Relaxed structures: W2TiMoSe8

Biaxial strain was applied to W2TiMoSe8 in the (010) plane. Positive strain is tensile. Indices refer to the conventional cell of the ordered crystal (Pmm2). The atoms and the rest of the lattice relaxed, so that the only stress is the imposed one.

W2TiMoSe8 (Pmm2), -1% biaxial strain in the (010) plane, relaxed in r2SCAN+D3(BJ) (VASP):
{"group": "Pmm2", "cell": {"a": 3.296, "b": 12.951, "c": 5.755}, "sites": [["Mo", "1c", 0.5, 0, 0.1681], ["Se", "2g", 0, 0.1281, 0.3342], ["Se", "2g", 0, 0.369, 0.6681], ["Se", "2h", 0.5, 0.1277, 0.834], ["Se", "2h", 0.5, 0.3751, 0.1671], ["Ti", "1d", 0.5, 0.5, 0.8148], ["W", "1a", 0, 0, 0.6657], ["W", "1b", 0, 0.5, 0.3445]]}

W2TiMoSe8 (Pmm2), -1% biaxial strain in the (010) plane, relaxed in PBE+D3(BJ) (VASP):
{"group": "Pmm2", "cell": {"a": 3.272, "b": 12.666, "c": 5.711}, "sites": [["Mo", "1c", 0.5, 0, 0.1677], ["Se", "2g", 0, 0.1326, 0.3336], ["Se", "2g", 0, 0.3649, 0.6687], ["Se", "2h", 0.5, 0.1323, 0.8343], ["Se", "2h", 0.5, 0.3705, 0.1663], ["Ti", "1d", 0.5, 0.5, 0.8182], ["W", "1a", 0, 0, 0.6656], ["W", "1b", 0, 0.5, 0.3426]]}

W2TiMoSe8 (Pmm2), +1% biaxial strain in the (010) plane, relaxed in r2SCAN+D3(BJ) (VASP):
{"group": "Pmm2", "cell": {"a": 3.362, "b": 12.839, "c": 5.871}, "sites": [["Mo", "1c", 0.5, 0, 0.1682], ["Se", "2g", 0, 0.1275, 0.3345], ["Se", "2g", 0, 0.3697, 0.6672], ["Se", "2h", 0.5, 0.127, 0.8336], ["Se", "2h", 0.5, 0.3755, 0.1683], ["Ti", "1d", 0.5, 0.5, 0.8145], ["W", "1a", 0, 0, 0.6655], ["W", "1b", 0, 0.5, 0.3445]]}

W2TiMoSe8 (Pmm2), +1% biaxial strain in the (010) plane, relaxed in PBE+D3(BJ) (VASP):
{"group": "Pmm2", "cell": {"a": 3.338, "b": 12.563, "c": 5.826}, "sites": [["Mo", "1c", 0.5, 0, 0.1678], ["Se", "2g", 0, 0.1318, 0.3338], ["Se", "2g", 0, 0.3657, 0.6679], ["Se", "2h", 0.5, 0.1314, 0.834], ["Se", "2h", 0.5, 0.3711, 0.1674], ["Ti", "1d", 0.5, 0.5, 0.8177], ["W", "1a", 0, 0, 0.6655], ["W", "1b", 0, 0.5, 0.3428]]}

W2TiMoSe8 (Pmm2), +2% biaxial strain in the (010) plane, relaxed in r2SCAN+D3(BJ) (VASP):
{"group": "Pmm2", "cell": {"a": 3.396, "b": 12.787, "c": 5.929}, "sites": [["Mo", "1c", 0.5, 0, 0.1681], ["Se", "2g", 0, 0.1271, 0.3345], ["Se", "2g", 0, 0.37, 0.6668], ["Se", "2h", 0.5, 0.1267, 0.8333], ["Se", "2h", 0.5, 0.3756, 0.1691], ["Ti", "1d", 0.5, 0.5, 0.8146], ["W", "1a", 0, 0, 0.6653], ["W", "1b", 0, 0.5, 0.3445]]}

W2TiMoSe8 (Pmm2), +2% biaxial strain in the (010) plane, relaxed in PBE+D3(BJ) (VASP):
{"group": "Pmm2", "cell": {"a": 3.371, "b": 12.51, "c": 5.884}, "sites": [["Mo", "1c", 0.5, 0, 0.1677], ["Se", "2g", 0, 0.1314, 0.3338], ["Se", "2g", 0, 0.3661, 0.6675], ["Se", "2h", 0.5, 0.1311, 0.8337], ["Se", "2h", 0.5, 0.3714, 0.1681], ["Ti", "1d", 0.5, 0.5, 0.8176], ["W", "1a", 0, 0, 0.6653], ["W", "1b", 0, 0.5, 0.3429]]}

W2TiMoSe8 (Pmm2), +2% biaxial strain in the (010) plane, other dimensions held, relaxed in r2SCAN+D3(BJ) (VASP):
{"group": "Pmm2", "cell": {"a": 3.396, "b": 12.893, "c": 5.929}, "sites": [["Mo", "1c", 0.5, 0, 0.1684], ["Se", "2g", 0, 0.1262, 0.3349], ["Se", "2g", 0, 0.371, 0.6664], ["Se", "2h", 0.5, 0.1258, 0.8336], ["Se", "2h", 0.5, 0.3765, 0.1689], ["Ti", "1d", 0.5, 0.5, 0.8143], ["W", "1a", 0, 0, 0.6656], ["W", "1b", 0, 0.5, 0.3441]]}

W2TiMoSe8 (Pmm2), +2% biaxial strain in the (010) plane, other dimensions held, relaxed in PBE+D3(BJ) (VASP):
{"group": "Pmm2", "cell": {"a": 3.371, "b": 12.613, "c": 5.884}, "sites": [["Mo", "1c", 0.5, 0, 0.1677], ["Se", "2g", 0, 0.1305, 0.3338], ["Se", "2g", 0, 0.367, 0.6675], ["Se", "2h", 0.5, 0.1301, 0.8337], ["Se", "2h", 0.5, 0.3723, 0.1682], ["Ti", "1d", 0.5, 0.5, 0.8177], ["W", "1a", 0, 0, 0.6653], ["W", "1b", 0, 0.5, 0.3428]]}
